Relaxed structures: Na2US3

In Na2US3, every S atom was replaced by O or Se. Each began in the structure of Na2US3, and the atoms and the lattice relaxed within its symmetry.

Na2US3 (C2/m), spin-polarized, relaxed in r2SCAN:
{"group": "C2/m", "cell": {"a": 6.99, "b": 12.099, "c": 6.981, "beta": 109.65}, "sites": [["Na", "2a", 0, 0, 0], ["Na", "2d", 0, 0.5, 0.5], ["Na", "4h", 0, 0.1598, 0.5], ["S", "4i", 0.2219, 0.5, 0.2309], ["S", "8j", 0.2448, 0.322, 0.7708], ["U", "4g", 0, 0.3327, 0]]}

Na2UO3 (C2/m), spin-polarized, relaxed in r2SCAN:
{"group": "C2/m", "cell": {"a": 5.999, "b": 10.353, "c": 5.864, "beta": 110.28}, "sites": [["Na", "2a", 0, 0, 0], ["Na", "2d", 0, 0.5, 0.5], ["Na", "4h", 0, 0.157, 0.5], ["O", "4i", 0.2135, 0.5, 0.2234], ["O", "8j", 0.2444, 0.3188, 0.7818], ["U", "4g", 0, 0.3329, 0]]}

Na2UO3 (C2/m), spin-polarized, relaxed in HISS:
{"group": "C2/m", "cell": {"a": 5.991, "b": 10.262, "c": 5.903, "beta": 110.31}, "sites": [["Na", "2a", 0, 0, 0], ["Na", "2d", 0, 0.5, 0.5], ["Na", "4h", 0, 0.1566, 0.5], ["O", "4i", 0.2147, 0.5, 0.2253], ["O", "8j", 0.2431, 0.3172, 0.7852], ["U", "4g", 0, 0.3342, 0]]}
